Relaxed structures: Ti3Au

In Ti3Au, a fraction x of the Au atoms was replaced by Ag. Every composition used one cell of 8 atoms with 2 of these sites, and the atoms and the lattice relaxed.

Ti6AgAu (Pm-3), relaxed in WC (Quantum ESPRESSO):
{"group": "Pm-3", "cell": {"a": 5.058}, "sites": [["Ag", "1a", 0, 0, 0], ["Au", "1b", 0.5, 0.5, 0.5], ["Ti", "6f", 0, 0.5, 0.2513]]}

Ti6AgAu (Pm-3), relaxed in r2SCAN-L (VASP):
{"group": "Pm-3", "cell": {"a": 5.112}, "sites": [["Ag", "1a", 0, 0, 0], ["Au", "1b", 0.5, 0.5, 0.5], ["Ti", "6f", 0, 0.5, 0.2514]]}

Ti6AgAu (Pm-3), relaxed in LAK (VASP):
{"group": "Pm-3", "cell": {"a": 5.17}, "sites": [["Ag", "1a", 0, 0, 0], ["Au", "1b", 0.5, 0.5, 0.5], ["Ti", "6f", 0, 0.5, 0.2513]]}

Ti6AgAu (Pm-3), relaxed in HISS (our DFT code):
{"group": "Pm-3", "cell": {"a": 5.084}, "sites": [["Ag", "1a", 0, 0, 0], ["Au", "1b", 0.5, 0.5, 0.5], ["Ti", "6f", 0, 0.5, 0.2521]]}

Ti6AgAu (Pm-3), relaxed in HSE06 (our DFT code):
{"group": "Pm-3", "cell": {"a": 5.094}, "sites": [["Ag", "1a", 0, 0, 0], ["Au", "1b", 0.5, 0.5, 0.5], ["Ti", "6f", 0, 0.5, 0.2518]]}

Ti3Ag (Pm-3n), relaxed in r2SCAN-L (VASP):
{"group": "Pm-3n", "cell": {"a": 5.128}, "sites": [["Ag", "2a", 0, 0, 0], ["Ti", "6c", 0, 0.5, 0.25]]}

Ti3Ag (Pm-3n), relaxed in LAK (VASP):
{"group": "Pm-3n", "cell": {"a": 5.197}, "sites": [["Ag", "2a", 0, 0, 0], ["Ti", "6c", 0, 0.5, 0.25]]}

Ti3Ag (Pm-3n), relaxed in HISS (our DFT code):
{"group": "Pm-3n", "cell": {"a": 5.104}, "sites": [["Ag", "2a", 0, 0, 0], ["Ti", "6c", 0, 0.5, 0.25]]}

Ti3Ag (Pm-3n), relaxed in HSE06 (our DFT code):
{"group": "Pm-3n", "cell": {"a": 5.112}, "sites": [["Ag", "2a", 0, 0, 0], ["Ti", "6c", 0, 0.5, 0.25]]}
